Relaxed structures: CaSO4

The amount of Y in CaSO4 was varied, by putting it in place of one Ca atom in cells of 36 and 24 atoms. In each cell the atoms and the lattice relaxed.

Y substituting for Ca in CaSO4 (Cmcm), 16.7% Y, spin-polarized, relaxed in PBEsol (VASP):
36
Lattice="0 0 -7.0127 -7.0243 0 0 0 9.2738 3.5064" pbc="T T T"
O -1.756 0.069 -5.816
O -5.268 3.025 -4.702
O -1.756 3.151 -4.701
Ca -1.756 0.917 -3.506
O -6.446 1.236 -3.506
O -4.09 1.236 -3.506
S -5.268 2.151 -3.506
S -1.756 4.035 -3.506
O -2.944 4.929 -3.506
O -0.568 4.929 -3.506
Ca -5.268 5.275 -3.506
Ca -1.756 7.104 -3.506
O -6.452 7.43 -3.506
O -4.084 7.43 -3.506
S -5.268 8.329 -3.506
O -5.268 3.025 -2.31
O -1.756 3.151 -2.311
O -5.268 9.215 -2.311
O -1.756 0.069 -1.197
O -5.268 6.141 -1.188
O -1.756 6.228 -1.193
S -1.756 0.95 0
O -2.943 1.847 0
O -0.569 1.847 0
Ca -5.268 2.161 0
Ca -1.756 4.015 0
O -6.453 4.35 0
O -4.084 4.35 0
S -5.268 5.238 0
S -1.756 7.121 0
O -2.941 8.019 0
O -0.571 8.019 0
Y -5.268 8.349 0
O -5.268 6.141 1.188
O -1.756 6.228 1.193
O -5.268 9.215 2.311

Y substituting for Ca in CaSO4 (Cmcm), 25% Y, spin-polarized, relaxed in PBEsol (VASP):
{"group": "Imm2", "cell": {"a": 7.019, "b": 14.068, "c": 6.183}, "sites": [["Ca", "2a", 0, 0, 0.6491], ["Ca", "4d", 0, 0.2484, 0.3512], ["O", "4c", 0.1693, 0.5, 0.0072], ["O", "4c", 0.1704, 0, 0.0095], ["O", "4d", 0, 0.084, 0.2984], ["O", "4d", 0, 0.1647, 0.7026], ["O", "4d", 0, 0.3333, 0.7024], ["O", "4d", 0, 0.4161, 0.2982], ["O", "8e", 0.1702, 0.2494, 0.991], ["S", "2a", 0, 0, 0.1525], ["S", "2b", 0, 0.5, 0.1519], ["S", "4d", 0, 0.2491, 0.8474], ["Y", "2b", 0, 0.5, 0.6489]]}
